Relaxed structures from a DFT study of C on Ta's site in LiTaO3 (R3c)

They can include metastable forms and reference structures, such as a clean host or a free molecule. Learned potentials proposed many of the starting structures, and made any amorphous part.

A periodic cell (CLi16O48Ta15, charge -1), relaxed in r2SCAN:
80
Lattice="5.1374 -8.8982 0 -5.1374 -8.8982 0 -5.1374 -2.9661 -9.201" pbc="T T T"
Ta -5.138 -14.831 -8.49
Li -0.005 -11.86 -8.534
Ta -7.77 -10.37 -8.483
Ta -2.552 -10.443 -8.483
Ta -5.093 -5.886 -8.487
O -4.209 -19.327 -7.634
O -1.704 -11.778 -7.634
O -4.262 -10.57 -7.551
O -7.018 -8.816 -7.553
O -4.357 -4.485 -7.635
O -4.126 -16.132 -7.513
O -6.772 -15.051 -7.518
O -1.625 -15.021 -7.524
O -4.509 -13.297 -7.523
O -6.729 -11.693 -7.511
O -1.917 -8.874 -7.523
O -4.125 -7.307 -7.549
Li -2.484 -13.321 -6.892
Li -0.014 -8.977 -6.892
Li -5.135 -8.9 -6.928
Li -2.633 -4.399 -6.891
Ta -2.524 -16.324 -6.244
Ta -5.151 -11.83 -6.238
Ta -2.595 -7.451 -6.242
O -3.084 -14.715 -5.275
O -6.241 -13.122 -5.264
O -0.924 -7.752 -5.269
O -3.565 -17.624 -5.241
O -3.503 -12.07 -5.237
O -5.795 -10.318 -5.237
O -3.57 -8.759 -5.232
O -6.039 -7.61 -5.229
O -3.198 -5.889 -5.248
O -0.737 -12.935 -5.09
O 1.301 -11.967 -5.088
C 0.004 -11.861 -5.101
O -0.553 -10.688 -5.087
Li -5.138 -14.832 -4.616
Li -2.548 -10.417 -4.595
Li 2.533 -10.381 -4.598
Li -5.113 -5.898 -4.599
Ta -2.617 -13.325 -3.878
Ta -5.139 -8.898 -3.899
Ta 0.047 -8.867 -3.877
Ta -2.564 -4.508 -3.874
O -1.548 -14.636 -2.969
O -4.242 -13.543 -2.979
O -1.627 -9.133 -2.974
O 0.671 -7.349 -2.981
O -1.56 -5.805 -2.977
O -1.956 -2.917 -2.979
O -1.648 -17.997 -2.942
O 0.931 -13.554 -2.917
O -1.923 -11.817 -2.922
O -4.135 -10.222 -2.939
O 1.002 -10.216 -2.917
O -4.484 -7.364 -2.947
Li 0.002 -11.868 -2.182
Li -2.554 -7.446 -2.243
Li 2.587 -7.39 -2.236
Li -0.029 -2.962 -2.242
Ta 0.011 -14.852 -1.59
Ta -2.585 -10.386 -1.597
Ta 2.579 -10.369 -1.593
Ta 0.002 -5.934 -1.546
O -1.027 -16.129 -0.652
O -3.568 -11.76 -0.702
O -3.166 -8.838 -0.656
O 1.882 -8.824 -0.705
O -0.968 -7.282 -0.678
O -3.443 -6.109 -0.699
O 1.658 -6.098 -0.684
O -0.684 -4.417 -0.686
O -0.928 -1.726 -0.654
O -0.624 -13.299 -0.633
O 1.564 -11.691 -0.629
O -0.931 -10.599 -0.627
Li -2.553 -13.378 -0.02
Li -0.025 -8.893 -0.02
Li -2.543 -4.424 -0.017

A periodic cell (CLi16O48Ta15, charge +1), relaxed in r2SCAN:
80
Lattice="5.1374 -8.8982 0 -5.1374 -8.8982 0 -5.1374 -2.9661 -9.201" pbc="T T T"
Li -5.169 -11.89 -9.161
Li -2.554 -7.423 -9.166
Li -2.677 -16.377 -9.148
Li -0.162 -11.93 -8.889
Ta -5.14 -14.834 -8.476
Ta -2.635 -10.382 -8.518
Ta -5.201 -6.016 -8.511
Ta -7.759 -10.443 -8.403
O -1.736 -11.73 -7.786
O -1.948 -8.831 -7.557
O -4.136 -16.142 -7.476
O -6.778 -15.044 -7.508
O -4.491 -13.291 -7.525
O -6.694 -11.725 -7.488
O -4.29 -10.561 -7.528
O -7.121 -8.869 -7.488
O -4.171 -7.281 -7.495
O -1.629 -14.975 -7.43
O -4.508 -4.404 -7.401
O -4.167 -19.665 -7.186
Li -2.498 -13.228 -6.957
Li -0.084 -8.952 -6.876
Li -5.18 -8.923 -6.839
Li -2.555 -4.48 -6.843
O -0.065 -12.729 -6.258
Ta -2.557 -16.299 -6.157
Ta -5.102 -11.867 -6.197
Ta -2.592 -7.451 -6.211
C 0.629 -11.435 -5.935
O -3.385 -12.114 -5.259
O -0.28 -10.651 -5.271
O -0.927 -7.783 -5.265
O -3.161 -5.849 -5.262
O -3.393 -2.891 -5.256
O -3.174 -14.741 -5.174
O -6.121 -13.167 -5.2
O -5.718 -10.343 -5.2
O -3.548 -8.755 -5.191
O -6.041 -7.625 -5.214
O -3.522 -17.592 -5.132
Li -2.417 -10.484 -4.699
Li -0.115 -6.034 -4.663
Li -7.586 -10.298 -4.473
Li -5.018 -6.01 -4.537
Ta -5.117 -8.914 -3.862
Ta 0.042 -8.947 -3.882
Ta -2.58 -4.408 -3.893
Ta -2.803 -13.346 -3.77
O -1.577 -14.597 -3.008
O 0.884 -13.532 -2.997
O -1.647 -9.2 -2.98
O -1.638 -18.018 -2.921
O -1.968 -11.851 -2.918
O -4.161 -10.227 -2.857
O 0.996 -10.241 -2.873
O 0.546 -7.361 -2.932
O -4.482 -7.34 -2.936
O -1.648 -5.747 -2.902
O -1.947 -2.9 -2.911
O -4.373 -13.466 -2.843
Li -0.037 -11.88 -2.298
Li -2.605 -7.456 -2.317
Li 2.549 -7.423 -2.273
Li -0.11 -2.858 -2.229
Ta -0.034 -14.829 -1.599
Ta -2.586 -10.38 -1.565
Ta 2.535 -10.357 -1.543
Ta -0.106 -5.988 -1.538
O -1.111 -16.095 -0.723
O 1.811 -8.794 -0.736
O 1.565 -6.063 -0.695
O -0.631 -13.273 -0.643
O 1.579 -11.707 -0.58
O -0.942 -10.588 -0.609
O -3.234 -8.867 -0.562
O -1.087 -7.28 -0.563
O -0.934 -1.714 -0.6
O -3.591 -11.675 -0.526
O -3.61 -6.201 -0.497
O -0.745 -4.442 -0.533

A periodic cell (CLi16O48Ta15, charge +3), relaxed in r2SCAN:
80
Lattice="5.1374 -8.8982 0 -5.1374 -8.8982 0 -5.1374 -2.9661 -9.201" pbc="T T T"
Li -2.642 -16.33 -9.155
Li -7.692 -16.121 -9.175
Li -5.112 -11.941 -9.141
Ta -2.743 -10.125 -8.716
Ta -7.62 -10.422 -8.592
Ta -5.144 -14.854 -8.453
Ta -5.194 -5.96 -8.544
O 0.04 -11.912 -7.833
O -4.222 -19.713 -7.567
O -6.658 -11.706 -7.563
O -4.422 -4.295 -7.601
O -4.163 -16.171 -7.47
O -6.792 -15.06 -7.487
O -1.648 -15.033 -7.501
O -4.511 -13.328 -7.468
O -4.181 -10.589 -7.523
O -7.14 -8.896 -7.514
O -1.92 -8.946 -7.459
O -4.13 -7.187 -7.52
Li -7.678 -13.319 -6.929
Li -0.014 -9.043 -6.885
Li -2.676 -13.48 -6.804
Li -5.16 -8.883 -6.816
Ta -2.577 -16.36 -6.189
Ta -5.134 -11.83 -6.197
Ta -2.59 -7.428 -6.173
O -3.601 -17.651 -5.189
O -3.12 -14.737 -5.241
O -6.274 -13.092 -5.243
O -3.47 -12.085 -5.248
O -5.803 -10.319 -5.238
O -3.597 -8.738 -5.22
O -0.936 -7.711 -5.207
O -6.078 -7.63 -5.216
O -3.217 -5.878 -5.206
O -0.771 -12.929 -5.069
O 1.267 -11.963 -4.993
C -0.035 -11.854 -5.039
O -0.577 -10.677 -5.046
Li -5.154 -14.802 -4.918
Li -0.014 -14.817 -4.631
Li -2.573 -10.393 -4.61
Li 2.543 -10.366 -4.591
Ta -5.15 -8.912 -3.89
Ta -2.627 -4.449 -3.878
Ta -2.625 -13.322 -3.85
Ta 0.019 -8.852 -3.826
O -1.649 -9.124 -2.955
O -1.647 -18.024 -2.886
O -1.579 -14.636 -2.939
O 0.91 -13.555 -2.858
O -4.275 -13.516 -2.934
O -1.935 -11.825 -2.889
O -4.145 -10.21 -2.91
O -4.554 -7.385 -2.878
O 0.671 -7.35 -2.873
O -1.639 -5.795 -2.911
O -1.97 -2.921 -2.919
O 0.977 -10.173 -2.814
Li -2.509 -16.311 -2.596
Li -2.655 -7.493 -2.382
Li -5.163 -11.783 -2.317
Li -0.016 -11.863 -2.138
Ta -0.127 -5.875 -1.685
Ta -0.009 -14.802 -1.575
Ta -2.547 -10.407 -1.599
Ta 2.53 -10.402 -1.565
O -3.187 -8.821 -0.689
O -1.054 -16.129 -0.59
O -0.673 -13.293 -0.598
O -3.608 -11.685 -0.64
O 1.553 -11.717 -0.582
O -0.935 -10.604 -0.588
Li -5.15 -8.875 -0.635
O -0.957 -7.263 -0.633
O -3.523 -6.145 -0.584
O 1.588 -5.94 -0.619
O -0.705 -4.399 -0.616
O -0.929 -1.694 -0.61
O 2.001 -8.872 -0.467

A periodic cell (CLi16O48Ta15, atomic moments summing to 0.8 μB), relaxed in r2SCAN:
80
Lattice="5.1374 -8.8982 0 -5.1374 -8.8982 0 -5.1374 -2.9661 -9.201" pbc="T T T"
Li -7.661 -16.349 -9.18
Li -5.15 -11.844 -9.189
Li 0.012 -11.837 -8.711
Ta -5.191 -6.039 -8.565
Ta -5.134 -14.82 -8.48
Ta -2.533 -10.461 -8.477
Ta -7.766 -10.346 -8.47
O -4.216 -4.5 -7.834
O -1.646 -11.787 -7.651
O -4.207 -19.343 -7.631
O -7.02 -8.774 -7.554
O -4.106 -16.116 -7.502
O -6.77 -15.062 -7.507
O -1.587 -14.956 -7.464
O -4.503 -13.297 -7.505
O -6.712 -11.671 -7.512
O -4.238 -10.578 -7.537
O -1.93 -8.868 -7.526
O -4.157 -7.313 -7.541
Li -7.689 -13.325 -6.879
Li -2.504 -13.272 -6.868
Li -0.018 -8.964 -6.937
Li -5.141 -8.921 -6.898
Ta -2.544 -16.33 -6.202
Ta -5.146 -11.823 -6.228
Ta -2.594 -7.459 -6.232
O -6.248 -13.118 -5.266
O -0.927 -7.76 -5.265
O -3.214 -5.881 -5.264
O -3.562 -17.638 -5.223
O -3.099 -14.723 -5.244
O -3.495 -12.071 -5.229
O -5.786 -10.312 -5.227
O -3.569 -8.759 -5.219
O -6.046 -7.607 -5.215
O -0.754 -12.931 -5.095
O 1.285 -11.974 -5.119
C -0.009 -11.859 -5.104
O -0.564 -10.684 -5.069
Li -2.552 -10.418 -4.651
Li -5.149 -14.822 -4.649
Li 2.543 -10.41 -4.599
Li -5.12 -5.905 -4.598
Ta -2.623 -13.318 -3.858
Ta -5.138 -8.895 -3.879
Ta 0.046 -8.874 -3.88
Ta -2.575 -4.508 -3.876
O -1.556 -14.63 -2.955
O -4.248 -13.515 -2.952
O -1.631 -9.117 -2.961
O 0.671 -7.346 -2.982
O -1.564 -5.794 -2.972
O -1.979 -2.907 -2.993
O -1.652 -17.997 -2.928
O 0.922 -13.549 -2.918
O -1.94 -11.819 -2.876
O -4.144 -10.219 -2.906
O 0.982 -10.218 -2.908
O -4.486 -7.357 -2.941
Li -0.067 -2.934 -2.33
Li -2.529 -16.292 -2.238
Li -0.002 -11.874 -2.175
Li -2.57 -7.41 -2.234
Ta 0.004 -14.84 -1.589
Ta 2.561 -10.367 -1.594
Ta -2.552 -10.325 -1.606
Ta 0.028 -5.971 -1.572
O -1.022 -16.135 -0.652
O -3.166 -8.796 -0.668
O 1.878 -8.824 -0.695
O -0.962 -7.269 -0.674
O -3.45 -6.102 -0.694
O 1.66 -6.097 -0.678
O -0.681 -4.419 -0.683
O -0.944 -1.753 -0.655
O -0.623 -13.296 -0.618
O -3.549 -11.687 -0.586
O 1.555 -11.694 -0.626
O -0.93 -10.575 -0.605
Li 2.524 -13.359 -0.049

A periodic cell (CLi16O48Ta15, charge +2, atomic moments summing to 0.9 μB), relaxed in r2SCAN:
80
Lattice="5.1374 -8.8982 0 -5.1374 -8.8982 0 -5.1374 -2.9661 -9.201" pbc="T T T"
Li -7.711 -16.22 -9.151
Li -5.036 -11.949 -9.166
Li -2.581 -16.298 -9.126
Ta -7.641 -10.425 -8.618
Ta -2.605 -10.204 -8.65
Ta -5.174 -14.864 -8.463
Ta -5.093 -5.881 -8.416
O -0.445 -11.197 -8.041
O -4.549 -19.317 -7.67
O -4.17 -16.138 -7.459
O -6.804 -15.071 -7.49
O -1.664 -15.077 -7.502
O -4.545 -13.311 -7.5
O -6.755 -11.673 -7.493
O -4.127 -10.632 -7.529
O -7.178 -8.917 -7.512
O -1.887 -8.892 -7.483
O -4.127 -7.341 -7.511
O -4.398 -4.531 -7.501
Li -2.687 -13.518 -6.855
Li -5.15 -8.923 -6.866
Li -2.632 -4.435 -6.918
Li -0.043 -8.799 -6.753
Ta -2.554 -16.344 -6.196
Ta -5.138 -11.846 -6.204
Ta -2.627 -7.441 -6.184
O -3.134 -14.726 -5.254
O -5.788 -10.32 -5.25
O -3.602 -17.64 -5.195
O -6.231 -13.125 -5.232
O -3.474 -12.077 -5.249
O -3.572 -8.778 -5.201
O -0.943 -7.744 -5.205
O -6.068 -7.638 -5.213
O -3.208 -5.895 -5.193
O -0.754 -12.918 -5.088
C -0.003 -11.855 -5.06
O 1.299 -11.962 -5.044
O -0.552 -10.679 -5.029
Li -5.154 -14.854 -4.796
Li -0.014 -14.789 -4.697
Li -2.544 -10.394 -4.575
Li 2.546 -10.364 -4.579
Ta -2.623 -13.316 -3.872
Ta -5.144 -8.916 -3.883
Ta -2.574 -4.481 -3.878
Ta 0.037 -8.865 -3.813
O -1.531 -14.615 -3.032
O -1.632 -18.035 -2.883
O -4.239 -13.548 -2.91
O 0.929 -13.514 -2.891
O -1.942 -11.818 -2.892
O -4.15 -10.216 -2.884
O -1.64 -9.133 -2.923
O -4.503 -7.375 -2.926
O 0.697 -7.384 -2.87
O -1.592 -5.815 -2.925
O -1.943 -2.937 -2.942
O 1.004 -10.192 -2.811
Li -2.456 -16.288 -2.48
Li -2.615 -7.491 -2.434
Li -0.005 -11.833 -2.156
Li -0.018 -2.924 -2.203
Ta 0.011 -14.774 -1.647
Ta -2.565 -10.427 -1.578
Ta 2.571 -10.446 -1.556
Ta -0.071 -5.876 -1.617
O -1.141 -16.089 -0.842
O -0.675 -13.292 -0.622
O -3.579 -11.744 -0.642
O 1.548 -11.738 -0.589
O -0.932 -10.587 -0.591
Li -5.17 -8.958 -0.587
O -3.247 -8.861 -0.626
O -0.994 -7.297 -0.608
O -3.535 -6.15 -0.613
O 1.611 -6.067 -0.58
O -0.714 -4.468 -0.634
O -0.897 -1.777 -0.643
O 2.084 -8.953 -0.4

A periodic cell (CLi38O114Ta37, charge -1), relaxed in r2SCAN:
190
Lattice="7.706 10.3812 4.6005 12.8434 -1.483 -4.6005 -5.1374 11.8642 -4.6005" pbc="T T T"
Li 7.7 10.38 -8.524
O 8.47 8.862 -7.608
O 6.004 10.474 -7.606
O 8.634 11.803 -7.606
Li 5.217 8.926 -6.89
Li 10.202 8.947 -6.889
Li 7.692 13.263 -6.891
Ta 10.257 5.938 -6.191
Ta 2.584 10.388 -6.191
Ta 10.274 14.809 -6.192
O 12.209 3.024 -5.225
O 9.291 4.606 -5.21
O 6.821 5.739 -5.223
O 11.916 5.731 -5.218
O 4.614 7.535 -5.231
O 9.617 7.482 -5.211
O 1.573 9.057 -5.216
O 11.718 9.124 -5.226
O -0.918 10.158 -5.225
O 4.237 10.175 -5.209
O 1.913 11.895 -5.213
O 12.167 11.934 -5.223
O 4.129 13.467 -5.221
O 9.26 13.485 -5.21
O 6.786 14.48 -5.23
O 11.913 14.639 -5.212
O 9.626 16.352 -5.218
O 11.824 17.958 -5.224
C 7.705 10.38 -5.058
O 6.966 9.313 -5.038
O 8.997 10.273 -5.038
O 7.151 11.552 -5.037
Li 10.28 2.936 -4.578
Li 2.593 7.422 -4.584
Li 7.723 7.448 -4.572
Li 12.821 7.431 -4.585
Li 5.156 11.829 -4.569
Li -0.028 11.869 -4.577
Li 10.234 11.86 -4.571
Li 7.699 16.283 -4.585
Li 12.864 16.33 -4.576
Ta 10.286 -0.067 -3.862
Ta 7.711 4.447 -3.88
Ta 12.822 4.443 -3.876
Ta 0.003 8.915 -3.876
Ta 2.562 13.339 -3.881
Ta -2.635 13.364 -3.861
Ta 12.837 13.351 -3.881
Ta 10.286 17.78 -3.876
Ta 15.46 17.84 -3.863
Ta 10.267 8.845 -3.836
Ta 5.095 8.927 -3.838
Ta 7.751 13.366 -3.837
O 8.575 -0.203 -2.93
O 5.786 1.532 -2.941
O 10.914 1.515 -2.911
O 3.588 3.142 -2.94
O 8.707 3.112 -2.915
O 13.835 3.134 -2.908
O 11.197 4.226 -2.904
O 6.07 4.255 -2.937
O 3.22 6.012 -2.938
O 8.357 5.977 -2.911
O 13.48 5.981 -2.921
O 1.006 7.578 -2.919
O 6.154 7.594 -2.941
O 11.245 7.555 -2.904
O -1.637 8.694 -2.909
O 3.488 8.724 -2.906
O 8.627 8.692 -2.867
O 13.729 8.681 -2.937
O 0.628 10.433 -2.905
O 5.78 10.425 -2.868
O 10.891 10.431 -2.943
O 16.03 10.435 -2.943
O -1.581 12.032 -2.907
O 3.565 12.017 -2.91
O 8.705 12.024 -2.867
O 13.825 12.027 -2.937
O 0.908 13.145 -2.917
O 6.066 13.115 -2.942
O 11.191 13.147 -2.911
O 16.326 13.143 -2.94
O -1.898 14.916 -2.929
O 3.217 14.858 -2.938
O 8.379 14.86 -2.906
O 13.498 14.883 -2.918
O 6.163 16.447 -2.936
O 16.434 16.427 -2.928
O 1 16.464 -2.94
O 11.287 16.481 -2.903
O 3.494 17.563 -2.942
O 8.626 17.582 -2.92
O 13.777 17.592 -2.912
O 10.914 19.313 -2.91
Li 7.69 1.47 -2.276
Li -0.007 5.928 -2.262
Li 5.139 5.933 -2.272
Li 15.414 5.926 -2.262
Li 12.836 10.38 -2.273
Li -0.005 14.843 -2.276
Li 5.136 14.822 -2.273
Li 15.425 14.822 -2.277
Li 7.705 19.282 -2.262
Li 10.266 5.891 -2.235
Li 2.537 10.403 -2.236
Li 7.704 10.378 -2.151
Li 10.308 14.841 -2.236
Ta 10.263 2.908 -1.601
Ta 0.004 2.951 -1.569
Ta 5.138 2.959 -1.573
Ta 2.548 7.397 -1.563
Ta 7.703 7.407 -1.569
Ta 12.866 7.404 -1.563
Ta 17.986 7.423 -1.57
Ta -0.045 11.897 -1.6
Ta 5.131 11.867 -1.568
Ta 10.28 11.864 -1.568
Ta 15.413 11.866 -1.573
Ta 2.562 16.312 -1.573
Ta 7.7 16.336 -1.562
Ta 12.895 16.33 -1.6
Ta 5.122 20.761 -1.57
O 4.171 1.645 -0.655
O 1.688 2.787 -0.682
O 17.289 8.966 -0.684
O 17.037 11.686 -0.658
O 1.908 17.808 -0.658
O 4.139 19.386 -0.683
O 1.968 0.046 -0.626
O 6.803 2.755 -0.634
O 4.492 4.508 -0.635
O 9.669 4.46 -0.622
O 1.573 6.081 -0.611
O 6.695 6.084 -0.625
O 11.85 6.077 -0.629
O 4.212 7.215 -0.633
O 9.353 7.186 -0.615
O 14.494 7.219 -0.612
O 1.907 8.942 -0.631
O 7.063 8.941 -0.608
O 12.193 8.938 -0.633
O 9.273 10.543 -0.607
O 14.397 10.534 -0.634
O 4.115 10.55 -0.614
O 19.524 10.578 -0.624
O 1.596 11.64 -0.621
O 6.779 11.657 -0.607
O 11.93 11.654 -0.627
O 4.489 13.404 -0.626
O 9.648 13.405 -0.615
O 14.76 13.412 -0.634
O 1.552 14.973 -0.633
O 6.711 14.987 -0.631
O 11.851 15.04 -0.62
O 4.226 16.098 -0.635
O 9.358 16.12 -0.63
O 7.048 17.841 -0.611
O 1.623 20.516 -0.626
Li 2.582 4.438 0.035
Li 7.722 4.436 0.031
Li 15.41 8.912 0.034
Li 2.549 13.335 0.031
Li 12.842 13.364 0.031
Li 5.121 17.785 0.035
Li 5.126 8.899 0.051
Li 10.276 8.886 0.051
Li 7.712 13.351 0.051
Ta 5.129 5.927 0.724
Ta 10.283 5.919 0.722
Ta 2.551 10.375 0.722
Ta 7.704 10.379 0.743
Ta 12.846 10.376 0.724
Ta 5.135 14.835 0.724
Ta 10.277 14.843 0.722
O 3.481 5.732 1.682
O 10.931 7.447 1.663
O 5.769 7.466 1.663
O 8.707 9.046 1.678
O 13.84 9.047 1.683
O 3.549 9.052 1.665
O 6.047 10.178 1.677
O 11.195 10.162 1.663
O 8.357 11.916 1.676
O 6.147 13.512 1.665
O 8.631 14.641 1.664
O 5.79 16.362 1.681
Li 5.119 11.876 2.349
Li 10.293 11.867 2.35
Li 7.698 7.391 2.35

A periodic cell (CLi38O114Ta37, charge +1), relaxed in r2SCAN:
190
Lattice="7.706 10.3812 4.6005 12.8434 -1.483 -4.6005 -5.1374 11.8642 -4.6005" pbc="T T T"
Li 7.562 10.348 -8.878
O 5.952 10.486 -7.764
O 8.369 8.967 -7.445
O 8.709 11.49 -7.207
Li 5.179 8.993 -6.969
Li 10.302 8.904 -6.853
Li 7.65 13.259 -6.863
O 7.681 9.537 -6.278
Ta 10.278 5.952 -6.186
Ta 2.578 10.382 -6.213
Ta 10.285 14.85 -6.19
C 8.368 10.83 -5.957
O 9.653 7.529 -5.262
O 4.308 10.141 -5.281
O 9.488 10.478 -5.275
O 7.459 11.602 -5.292
O 6.796 14.495 -5.255
O 12.182 3.026 -5.219
O 9.274 4.638 -5.214
O 6.798 5.749 -5.217
O 11.917 5.725 -5.219
O 4.57 7.527 -5.217
O 1.595 9.058 -5.211
O 11.832 9.096 -5.232
O -0.921 10.173 -5.224
O 1.936 11.888 -5.202
O 12.234 11.951 -5.23
O 4.138 13.469 -5.224
O 9.334 13.53 -5.185
O 11.935 14.649 -5.235
O 9.626 16.376 -5.229
O 11.828 17.975 -5.231
Li 5.312 11.767 -4.71
Li 10.261 2.965 -4.584
Li 2.519 7.365 -4.603
Li 12.822 7.427 -4.565
Li 0.002 11.865 -4.564
Li 7.682 16.284 -4.609
Li 12.804 16.323 -4.596
Li 7.824 7.338 -4.518
Li 10.397 11.968 -4.486
Ta 10.221 -0.004 -3.899
Ta 7.7 4.439 -3.88
Ta 12.806 4.432 -3.851
Ta 0.018 8.915 -3.877
Ta 10.286 8.954 -3.903
Ta 2.585 13.316 -3.889
Ta 7.794 13.316 -3.89
Ta 12.862 13.382 -3.879
Ta 15.366 17.727 -3.929
Ta 10.274 17.799 -3.888
Ta 4.943 8.911 -3.804
Ta -2.573 13.309 -3.841
O 8.343 6.003 -2.951
O 6.154 7.648 -3.02
O 8.601 8.732 -3.01
O 5.8 10.409 -2.991
O 16.034 10.445 -2.952
O 6.088 13.039 -3.041
O 16.32 13.148 -2.972
O 6.153 16.47 -2.952
O 8.55 -0.175 -2.928
O 5.766 1.529 -2.895
O 10.91 1.531 -2.922
O 3.564 3.143 -2.899
O 8.698 3.123 -2.916
O 13.818 3.118 -2.892
O 6.056 4.24 -2.913
O 11.174 4.248 -2.897
O 3.206 6.031 -2.944
O 13.451 5.987 -2.922
O 0.989 7.564 -2.908
O 11.244 7.641 -2.933
O -1.639 8.695 -2.933
O 13.762 8.7 -2.924
O 3.395 8.764 -2.867
O 0.654 10.43 -2.914
O 10.943 10.459 -2.913
O -1.522 12.008 -2.943
O 3.55 12.004 -2.902
O 8.746 12.026 -2.862
O 13.839 12.043 -2.941
O 0.928 13.15 -2.927
O 11.221 13.162 -2.914
O 8.351 14.841 -2.93
O -1.949 14.872 -2.914
O 3.225 14.873 -2.926
O 13.507 14.926 -2.927
O 1.015 16.497 -2.948
O 11.293 16.501 -2.912
O 16.406 16.476 -2.919
O 3.481 17.61 -2.936
O 8.63 17.586 -2.923
O 13.782 17.65 -2.885
O 10.908 19.341 -2.941
Li 7.677 1.488 -2.265
Li -0.041 5.918 -2.262
Li 10.258 5.945 -2.268
Li 15.395 5.942 -2.277
Li 5.136 5.951 -2.291
Li 7.705 10.392 -2.307
Li 12.858 10.398 -2.263
Li 0.002 14.848 -2.279
Li 5.181 14.794 -2.321
Li 10.285 14.843 -2.252
Li 15.431 14.83 -2.261
Li 7.687 19.278 -2.265
Li 2.516 10.431 -2.188
Ta 10.27 2.925 -1.588
Ta -0.033 2.955 -1.565
Ta 5.129 2.971 -1.56
Ta 7.704 7.444 -1.612
Ta 12.842 7.436 -1.583
Ta 17.963 7.457 -1.581
Ta 0.015 11.899 -1.579
Ta 5.147 11.858 -1.613
Ta 15.405 11.877 -1.595
Ta 2.597 16.29 -1.624
Ta 7.699 16.327 -1.589
Ta 12.864 16.321 -1.574
Ta 5.13 20.793 -1.568
Ta 2.503 7.368 -1.528
Ta 10.293 11.867 -1.549
O 6.675 6.132 -0.681
O 9.341 7.213 -0.652
O 17.238 8.996 -0.74
O 19.499 10.555 -0.654
O 17.049 11.723 -0.693
O 4.528 13.404 -0.679
O 1.896 0.052 -0.566
O 4.097 1.664 -0.577
O 6.783 2.747 -0.621
O 4.485 4.5 -0.615
O 9.646 4.47 -0.61
O 1.562 6.044 -0.583
O 11.821 6.111 -0.638
O 4.199 7.22 -0.647
O 14.474 7.22 -0.624
O 1.895 8.928 -0.605
O 7.076 8.967 -0.646
O 12.19 8.955 -0.607
O 4.144 10.54 -0.64
O 9.303 10.544 -0.594
O 14.397 10.56 -0.622
O 1.66 11.65 -0.642
O 6.796 11.656 -0.648
O 11.944 11.676 -0.595
O 9.655 13.411 -0.602
O 14.76 13.426 -0.641
O 1.58 15.015 -0.632
O 6.701 14.991 -0.649
O 11.856 15.037 -0.598
O 4.226 16.135 -0.641
O 9.349 16.092 -0.638
O 1.915 17.84 -0.608
O 7.072 17.847 -0.63
O 1.627 20.546 -0.629
O 1.57 2.715 -0.517
O 4.13 19.5 -0.544
Li 7.695 4.458 -0.01
Li 5.142 8.904 0.044
Li 10.269 8.893 0.047
Li 15.387 8.909 0.004
Li 2.583 13.348 0.019
Li 7.702 13.356 0.029
Li 5.154 17.819 0.044
Li 2.562 4.4 0.068
Li 12.848 13.363 0.051
Ta 10.273 5.933 0.707
Ta 5.135 5.958 0.709
Ta 2.574 10.379 0.717
Ta 7.707 10.4 0.72
Ta 12.844 10.387 0.729
Ta 5.133 14.845 0.702
Ta 10.262 14.84 0.738
O 3.566 9.042 1.648
O 3.485 5.736 1.664
O 5.775 7.481 1.658
O 10.884 7.463 1.696
O 8.707 9.074 1.687
O 13.839 9.052 1.699
O 6.057 10.181 1.659
O 11.196 10.19 1.711
O 8.352 11.932 1.678
O 6.146 13.529 1.654
O 8.636 14.64 1.709
O 5.768 16.374 1.67
Li 7.672 7.46 2.299
Li 5.123 11.882 2.335
Li 10.263 11.88 2.355
